Relaxed structures: NbMn3Ga2C2

In NbMn3Ga2C2, the spins of the Mn atoms were started parallel, alternating in sign from one plane of Mn to the next, or absent. Indices refer to the conventional cell of the ordered crystal (P3m1). The atoms, the lattice and the sizes of the moments relaxed in each state.

NbMn3Ga2C2 (started in P3m1), spins alternating (11-20) planes, relaxed in PBEsol (VASP):
{"group": "Cm", "cell": {"a": 5.119, "b": 2.945, "c": 12.325, "beta": 90.41}, "sites": [["C", "2a", 0.1662, 0.5, 0.4209], ["C", "2a", 0.1669, 0.5, 0.8888], ["Ga", "2a", 0.3362, 0, 0.1813], ["Ga", "2a", 0.4952, 0.5, 0.6598], ["Mn", "2a", 0.0015, 0, 0.3429], ["Mn", "2a", 0.3322, 0, 0.4979], ["Mn", "2a", 0.3329, 0, 0.8213], ["Nb", "2a", 0.0022, 0, 0.9992]]}

NbMn3Ga2C2 (P3m1), no spin, relaxed in PBEsol (VASP):
{"group": "P3m1", "cell": {"a": 2.939, "c": 12.272}, "sites": [["C", "1c", "2/3", "1/3", 0.4206], ["C", "1c", "2/3", "1/3", 0.8894], ["Ga", "1a", 0, 0, 0.6568], ["Ga", "1b", "1/3", "2/3", 0.1852], ["Mn", "1a", 0, 0, 0.3435], ["Mn", "1b", "1/3", "2/3", 0.4936], ["Mn", "1b", "1/3", "2/3", 0.8219], ["Nb", "1a", 0, 0, 0.0011]]}
